Relaxed structures: Y5InGa2

In Y5InGa2, one In atom in 4 was replaced by Hg or Tl. All runs used one cell of 32 atoms, in which the atoms and the lattice relaxed.

Y5InGa2 (Fmmm), relaxed in r2SCAN:
{"group": "Fmmm", "cell": {"a": 10.979, "b": 10.98, "c": 14.337}, "sites": [["Ga", "8g", 0.1235, 0, 0], ["Ga", "8h", 0, 0.1235, 0.5], ["In", "8f", 0.25, 0.25, 0.25], ["Y", "8e", 0.25, 0.25, 0], ["Y", "16m", 0, 0.1674, 0.1431], ["Y", "16n", 0.1674, 0, 0.3569]]}

Y5InGa2 (Fmmm), relaxed in PBEsol:
{"group": "Fmmm", "cell": {"a": 10.845, "b": 10.848, "c": 14.142}, "sites": [["Ga", "8g", 0.1236, 0, 0], ["Ga", "8h", 0, 0.1235, 0.5], ["In", "8f", 0.25, 0.25, 0.25], ["Y", "8e", 0.25, 0.25, 0], ["Y", "16m", 0, 0.1677, 0.1437], ["Y", "16n", 0.1677, 0, 0.3563]]}

Y5InGa2 (Fmmm), relaxed in r2SCAN+SOC:
{"group": "Fmmm", "cell": {"a": 10.98, "b": 10.981, "c": 14.326}, "sites": [["Ga", "8g", 0.1235, 0, 0], ["Ga", "8h", 0, 0.1234, 0.5], ["In", "8f", 0.25, 0.25, 0.25], ["Y", "8e", 0.25, 0.25, 0], ["Y", "16m", 0, 0.1674, 0.1431], ["Y", "16n", 0.1673, 0, 0.3569]]}

Y5InGa2 (Fmmm), relaxed in HSE06:
{"group": "Fmmm", "cell": {"a": 11.005, "b": 11.006, "c": 14.363}, "sites": [["Ga", "8g", 0.1234, 0, 0], ["Ga", "8h", 0, 0.1234, 0.5], ["In", "8f", 0.25, 0.25, 0.25], ["Y", "8e", 0.25, 0.25, 0], ["Y", "16m", 0, 0.167, 0.1435], ["Y", "16n", 0.167, 0, 0.3565]]}

Y5InGa2 (Fmmm), relaxed in HSEsol:
{"group": "Fmmm", "cell": {"a": 10.895, "b": 10.897, "c": 14.218}, "sites": [["Ga", "8g", 0.1229, 0, 0], ["Ga", "8h", 0, 0.1229, 0.5], ["In", "8f", 0.25, 0.25, 0.25], ["Y", "8e", 0.25, 0.25, 0], ["Y", "16m", 0, 0.1675, 0.1435], ["Y", "16n", 0.1675, 0, 0.3565]]}

Hg substituting for In in Y5InGa2 (Fmmm), 1 in 4, relaxed in r2SCAN:
{"group": "C222", "cell": {"a": 10.921, "b": 14.433, "c": 10.921}, "sites": [["Ga", "4k", 0.25, 0.25, 0.1273], ["Ga", "4k", 0.25, 0.25, 0.3725], ["Ga", "8l", 0.1273, 0.2511, 0.7505], ["Hg", "2a", 0, 0, 0], ["In", "2b", 0, 0.5, 0], ["In", "2c", 0, 0.5, 0.5], ["In", "2d", 0, 0, 0.5], ["Y", "4g", 0, 0.2579, 0], ["Y", "4h", 0, 0.2471, 0.5], ["Y", "8l", 0.0799, 0.1071, 0.2446], ["Y", "8l", 0.083, 0.3935, 0.2517], ["Y", "8l", 0.2435, 0.1062, 0.9195], ["Y", "8l", 0.2493, 0.3927, 0.5822]]}

Hg substituting for In in Y5InGa2 (Fmmm), 1 in 4, relaxed in PBEsol:
{"group": "C222", "cell": {"a": 10.778, "b": 14.267, "c": 10.78}, "sites": [["Ga", "4k", 0.25, 0.25, 0.1272], ["Ga", "4k", 0.25, 0.25, 0.3726], ["Ga", "8l", 0.1272, 0.2511, 0.7505], ["Hg", "2a", 0, 0, 0], ["In", "2b", 0, 0.5, 0], ["In", "2c", 0, 0.5, 0.5], ["In", "2d", 0, 0, 0.5], ["Y", "4g", 0, 0.2608, 0], ["Y", "4h", 0, 0.2455, 0.5], ["Y", "8l", 0.0797, 0.1067, 0.244], ["Y", "8l", 0.0829, 0.3943, 0.2524], ["Y", "8l", 0.2428, 0.1058, 0.9196], ["Y", "8l", 0.2488, 0.3933, 0.582]]}

Hg substituting for In in Y5InGa2 (Fmmm), 1 in 4, relaxed in r2SCAN+SOC:
{"group": "C222", "cell": {"a": 10.917, "b": 14.424, "c": 10.918}, "sites": [["Ga", "4k", 0.25, 0.25, 0.1274], ["Ga", "4k", 0.25, 0.25, 0.3724], ["Ga", "8l", 0.1274, 0.2511, 0.7506], ["Hg", "2a", 0, 0, 0], ["In", "2b", 0, 0.5, 0], ["In", "2c", 0, 0.5, 0.5], ["In", "2d", 0, 0, 0.5], ["Y", "4g", 0, 0.2583, 0], ["Y", "4h", 0, 0.247, 0.5], ["Y", "8l", 0.0797, 0.107, 0.2442], ["Y", "8l", 0.0831, 0.3936, 0.2517], ["Y", "8l", 0.243, 0.1061, 0.9197], ["Y", "8l", 0.2493, 0.3927, 0.5822]]}

Hg substituting for In in Y5InGa2 (Fmmm), 1 in 4, relaxed in HSE06:
{"group": "C222", "cell": {"a": 10.943, "b": 14.48, "c": 10.943}, "sites": [["Ga", "4k", 0.25, 0.25, 0.1275], ["Ga", "4k", 0.25, 0.25, 0.3723], ["Ga", "8l", 0.1274, 0.2511, 0.7503], ["Hg", "2a", 0, 0, 0], ["In", "2b", 0, 0.5, 0], ["In", "2c", 0, 0.5, 0.5], ["In", "2d", 0, 0, 0.5], ["Y", "4g", 0, 0.2552, 0], ["Y", "4h", 0, 0.2476, 0.5], ["Y", "8l", 0.0804, 0.1067, 0.2451], ["Y", "8l", 0.0828, 0.3935, 0.2512], ["Y", "8l", 0.2445, 0.106, 0.9192], ["Y", "8l", 0.2494, 0.3929, 0.5821]]}

Hg substituting for In in Y5InGa2 (Fmmm), 1 in 4, relaxed in HSEsol:
{"group": "C222", "cell": {"a": 10.839, "b": 14.314, "c": 10.843}, "sites": [["Ga", "4k", 0.25, 0.25, 0.1279], ["Ga", "4k", 0.25, 0.25, 0.3719], ["Ga", "8l", 0.1278, 0.2512, 0.7504], ["Hg", "2a", 0, 0, 0], ["In", "2b", 0, 0.5, 0], ["In", "2c", 0, 0.5, 0.5], ["In", "2d", 0, 0, 0.5], ["Y", "4g", 0, 0.2558, 0], ["Y", "4h", 0, 0.2473, 0.5], ["Y", "8l", 0.0801, 0.1066, 0.245], ["Y", "8l", 0.0823, 0.3936, 0.2514], ["Y", "8l", 0.2442, 0.106, 0.9195], ["Y", "8l", 0.2494, 0.393, 0.5818]]}

Tl substituting for In in Y5InGa2 (Fmmm), 1 in 4, relaxed in r2SCAN:
{"group": "C222", "cell": {"a": 10.974, "b": 14.329, "c": 10.976}, "sites": [["Ga", "4k", 0.25, 0.25, 0.1262], ["Ga", "4k", 0.25, 0.25, 0.3735], ["Ga", "8l", 0.1263, 0.2501, 0.7502], ["In", "2b", 0, 0.5, 0], ["In", "2c", 0, 0.5, 0.5], ["In", "2d", 0, 0, 0.5], ["Tl", "2a", 0, 0, 0], ["Y", "4g", 0, 0.2539, 0], ["Y", "4h", 0, 0.2492, 0.5], ["Y", "8l", 0.0824, 0.1072, 0.2487], ["Y", "8l", 0.083, 0.3934, 0.2508], ["Y", "8l", 0.2481, 0.1068, 0.9173], ["Y", "8l", 0.2498, 0.3931, 0.5827]]}

Tl substituting for In in Y5InGa2 (Fmmm), 1 in 4, relaxed in PBEsol:
{"group": "C222", "cell": {"a": 10.841, "b": 14.153, "c": 10.844}, "sites": [["Ga", "4k", 0.25, 0.25, 0.1263], ["Ga", "4k", 0.25, 0.25, 0.3735], ["Ga", "8l", 0.1263, 0.2501, 0.7501], ["In", "2b", 0, 0.5, 0], ["In", "2c", 0, 0.5, 0.5], ["In", "2d", 0, 0, 0.5], ["Tl", "2a", 0, 0, 0], ["Y", "4g", 0, 0.2551, 0], ["Y", "4h", 0, 0.2486, 0.5], ["Y", "8l", 0.0821, 0.1067, 0.2486], ["Y", "8l", 0.0827, 0.394, 0.2511], ["Y", "8l", 0.2479, 0.1064, 0.9175], ["Y", "8l", 0.2496, 0.3936, 0.5823]]}

Tl substituting for In in Y5InGa2 (Fmmm), 1 in 4, relaxed in r2SCAN+SOC:
{"group": "C222", "cell": {"a": 10.971, "b": 14.323, "c": 10.972}, "sites": [["Ga", "4k", 0.25, 0.25, 0.1263], ["Ga", "4k", 0.25, 0.25, 0.3734], ["Ga", "8l", 0.1263, 0.2502, 0.7503], ["In", "2b", 0, 0.5, 0], ["In", "2c", 0, 0.5, 0.5], ["In", "2d", 0, 0, 0.5], ["Tl", "2a", 0, 0, 0], ["Y", "4g", 0, 0.2547, 0], ["Y", "4h", 0, 0.2489, 0.5], ["Y", "8l", 0.0823, 0.1071, 0.2483], ["Y", "8l", 0.0832, 0.3935, 0.251], ["Y", "8l", 0.2475, 0.1067, 0.9174], ["Y", "8l", 0.2497, 0.3931, 0.5827]]}

Tl substituting for In in Y5InGa2 (Fmmm), 1 in 4, relaxed in HSE06:
{"group": "C222", "cell": {"a": 10.994, "b": 14.374, "c": 10.996}, "sites": [["Ga", "4k", 0.25, 0.25, 0.1265], ["Ga", "4k", 0.25, 0.25, 0.3733], ["Ga", "8l", 0.1265, 0.2501, 0.7502], ["In", "2b", 0, 0.5, 0], ["In", "2c", 0, 0.5, 0.5], ["In", "2d", 0, 0, 0.5], ["Tl", "2a", 0, 0, 0], ["Y", "4g", 0, 0.2528, 0], ["Y", "4h", 0, 0.2495, 0.5], ["Y", "8l", 0.0829, 0.1067, 0.249], ["Y", "8l", 0.0834, 0.3938, 0.2506], ["Y", "8l", 0.2484, 0.1064, 0.9168], ["Y", "8l", 0.2499, 0.3935, 0.5831]]}

Tl substituting for In in Y5InGa2 (Fmmm), 1 in 4, relaxed in HSEsol:
{"group": "C222", "cell": {"a": 10.89, "b": 14.216, "c": 10.893}, "sites": [["Ga", "4k", 0.25, 0.25, 0.1269], ["Ga", "4k", 0.25, 0.25, 0.3728], ["Ga", "8l", 0.127, 0.2501, 0.7502], ["In", "2b", 0, 0.5, 0], ["In", "2c", 0, 0.5, 0.5], ["In", "2d", 0, 0, 0.5], ["Tl", "2a", 0, 0, 0], ["Y", "4g", 0, 0.253, 0], ["Y", "4h", 0, 0.2494, 0.5], ["Y", "8l", 0.0824, 0.1067, 0.2489], ["Y", "8l", 0.0829, 0.3938, 0.2507], ["Y", "8l", 0.2483, 0.1063, 0.9173], ["Y", "8l", 0.2498, 0.3935, 0.5826]]}
